Relaxed structures: Sn2SbNbO6

In Sn2SbNbO6, every Nb atom was replaced by V or Ta. Each began in the structure of Sn2SbNbO6, and the atoms and the lattice relaxed within its symmetry.

Sn2SbNbO6 (Amm2), unstable to distortion according to a learned potential, relaxed in rev-vdW-DF2 (VASP):
{"group": "Amm2", "cell": {"a": 6.383, "b": 3.822, "c": 13.603}, "sites": [["Nb", "2a", 0, 0, 0.0578], ["O", "2a", 0, 0, 0.5241], ["O", "2b", 0.5, 0, 0.4506], ["O", "4c", 0.1936, 0, 0.9222], ["O", "4c", 0.2415, 0, 0.135], ["Sb", "2b", 0.5, 0, 0.877], ["Sn", "2a", 0, 0, 0.3596], ["Sn", "2b", 0.5, 0, 0.6165]]}

Sn2SbVO6 (Amm2), unstable to distortion according to a learned potential, relaxed in rev-vdW-DF2 (VASP):
{"group": "Amm2", "cell": {"a": 6.313, "b": 3.662, "c": 13.838}, "sites": [["O", "2a", 0, 0, 0.4765], ["O", "2b", 0.5, 0, 0.5391], ["O", "4c", 0.1916, 0, 0.0753], ["O", "4c", 0.2273, 0, 0.8758], ["Sb", "2b", 0.5, 0, 0.1171], ["Sn", "2a", 0, 0, 0.637], ["Sn", "2b", 0.5, 0, 0.3815], ["V", "2a", 0, 0, 0.9466]]}

Sn2SbVO6 (Amm2), held on the lattice of Sn2SbNbO6, relaxed in rev-vdW-DF2 (VASP):
{"group": "Amm2", "cell": {"a": 6.381, "b": 3.822, "c": 13.598}, "sites": [["O", "2a", 0, 0, 0.528], ["O", "2b", 0.5, 0, 0.4533], ["O", "4c", 0.1933, 0, 0.9256], ["O", "4c", 0.2257, 0, 0.1257], ["Sb", "2b", 0.5, 0, 0.8803], ["Sn", "2a", 0, 0, 0.3682], ["Sn", "2b", 0.5, 0, 0.613], ["V", "2a", 0, 0, 0.0547]]}
